Relaxed structures: MnFeAl2

In MnFeAl2, every Al atom was replaced by Zn, Ga, In or Sn. Each began in the structure of MnFeAl2, and the atoms and the lattice relaxed within its symmetry.

MnFeAl2 (Fm-3m), spin-polarized, relaxed in r2SCAN (our DFT code):
{"group": "Fm-3m", "cell": {"a": 5.959}, "sites": [["Al", "8c", 0.25, 0.25, 0.25], ["Fe", "4b", 0, 0, 0.5], ["Mn", "4a", 0, 0, 0]]}

MnFeAl2 (Fm-3m), spin-polarized, relaxed in WC (GPAW):
{"group": "Fm-3m", "cell": {"a": 5.788}, "sites": [["Al", "8c", 0.25, 0.25, 0.25], ["Fe", "4b", 0, 0, 0.5], ["Mn", "4a", 0, 0, 0]]}

MnFeAl2 (Fm-3m), spin-polarized, relaxed in MS1 (VASP):
{"group": "Fm-3m", "cell": {"a": 5.981}, "sites": [["Al", "8c", 0.25, 0.25, 0.25], ["Fe", "4b", 0, 0, 0.5], ["Mn", "4a", 0, 0, 0]]}

MnFeAl2 (Fm-3m), spin-polarized, relaxed in HSE12s (our DFT code):
{"group": "Fm-3m", "cell": {"a": 6.168}, "sites": [["Al", "8c", 0.25, 0.25, 0.25], ["Fe", "4b", 0, 0, 0.5], ["Mn", "4a", 0, 0, 0]]}

MnFeAl2 (Fm-3m), spin-polarized, relaxed in HSE06 (our DFT code):
{"group": "Fm-3m", "cell": {"a": 6.093}, "sites": [["Al", "8c", 0.25, 0.25, 0.25], ["Fe", "4b", 0, 0, 0.5], ["Mn", "4a", 0, 0, 0]]}

MnFeZn2 (Fm-3m), spin-polarized, unstable to distortion according to a learned potential, relaxed in PBEsol (our DFT code):
{"group": "Fm-3m", "cell": {"a": 5.798}, "sites": [["Fe", "4b", 0, 0, 0.5], ["Mn", "4a", 0, 0, 0], ["Zn", "8c", 0.25, 0.25, 0.25]]}

MnFeZn2 (Fm-3m), spin-polarized, unstable to distortion according to a learned potential, relaxed in HSE06 (our DFT code):
{"group": "Fm-3m", "cell": {"a": 6.121}, "sites": [["Fe", "4b", 0, 0, 0.5], ["Mn", "4a", 0, 0, 0], ["Zn", "8c", 0.25, 0.25, 0.25]]}

MnFeGa2 (Fm-3m), spin-polarized, unstable to distortion according to a learned potential, relaxed in PBEsol (our DFT code):
{"group": "Fm-3m", "cell": {"a": 5.779}, "sites": [["Fe", "4b", 0, 0, 0.5], ["Ga", "8c", 0.25, 0.25, 0.25], ["Mn", "4a", 0, 0, 0]]}

MnFeGa2 (Fm-3m), spin-polarized, unstable to distortion according to a learned potential, relaxed in HSE06 (our DFT code):
{"group": "Fm-3m", "cell": {"a": 6.17}, "sites": [["Fe", "4b", 0, 0, 0.5], ["Ga", "8c", 0.25, 0.25, 0.25], ["Mn", "4a", 0, 0, 0]]}

MnFeIn2 (Fm-3m), spin-polarized, unstable to distortion according to a learned potential, relaxed in PBEsol (our DFT code):
{"group": "Fm-3m", "cell": {"a": 6.338}, "sites": [["Fe", "4b", 0, 0, 0.5], ["In", "8c", 0.25, 0.25, 0.25], ["Mn", "4a", 0, 0, 0]]}

MnFeIn2 (Fm-3m), spin-polarized, unstable to distortion according to a learned potential, relaxed in HSE06 (our DFT code):
{"group": "Fm-3m", "cell": {"a": 6.712}, "sites": [["Fe", "4b", 0, 0, 0.5], ["In", "8c", 0.25, 0.25, 0.25], ["Mn", "4a", 0, 0, 0]]}

MnFeSn2 (Fm-3m), spin-polarized, relaxed in PBEsol (our DFT code):
{"group": "Fm-3m", "cell": {"a": 6.351}, "sites": [["Fe", "4b", 0, 0, 0.5], ["Mn", "4a", 0, 0, 0], ["Sn", "8c", 0.25, 0.25, 0.25]]}

MnFeSn2 (Fm-3m), spin-polarized, relaxed in WC (GPAW):
{"group": "Fm-3m", "cell": {"a": 6.363}, "sites": [["Fe", "4b", 0, 0, 0.5], ["Mn", "4a", 0, 0, 0], ["Sn", "8c", 0.25, 0.25, 0.25]]}

MnFeSn2 (Fm-3m), spin-polarized, relaxed in MS1 (VASP):
{"group": "Fm-3m", "cell": {"a": 6.675}, "sites": [["Fe", "4b", 0, 0, 0.5], ["Mn", "4a", 0, 0, 0], ["Sn", "8c", 0.25, 0.25, 0.25]]}

MnFeSn2 (Fm-3m), spin-polarized, relaxed in HSE12s (our DFT code):
{"group": "Fm-3m", "cell": {"a": 6.957}, "sites": [["Fe", "4b", 0, 0, 0.5], ["Mn", "4a", 0, 0, 0], ["Sn", "8c", 0.25, 0.25, 0.25]]}

MnFeSn2 (Fm-3m), spin-polarized, relaxed in HSE06 (our DFT code):
{"group": "Fm-3m", "cell": {"a": 6.868}, "sites": [["Fe", "4b", 0, 0, 0.5], ["Mn", "4a", 0, 0, 0], ["Sn", "8c", 0.25, 0.25, 0.25]]}

MnFeGa2 (Fm-3m), held on the lattice of MnFeAl2, spin-polarized, relaxed in r2SCAN (our DFT code):
{"group": "Fm-3m", "cell": {"a": 5.873}, "sites": [["Fe", "4b", 0, 0, 0.5], ["Ga", "8c", 0.25, 0.25, 0.25], ["Mn", "4a", 0, 0, 0]]}

MnFeGa2 (Fm-3m), held on the lattice of MnFeAl2, spin-polarized, relaxed in PBEsol (our DFT code):
{"group": "Fm-3m", "cell": {"a": 5.769}, "sites": [["Fe", "4b", 0, 0, 0.5], ["Ga", "8c", 0.25, 0.25, 0.25], ["Mn", "4a", 0, 0, 0]]}

MnFeGa2 (Fm-3m), held on the lattice of MnFeAl2, spin-polarized, relaxed in HSE06 (our DFT code):
{"group": "Fm-3m", "cell": {"a": 6.093}, "sites": [["Fe", "4b", 0, 0, 0.5], ["Ga", "8c", 0.25, 0.25, 0.25], ["Mn", "4a", 0, 0, 0]]}
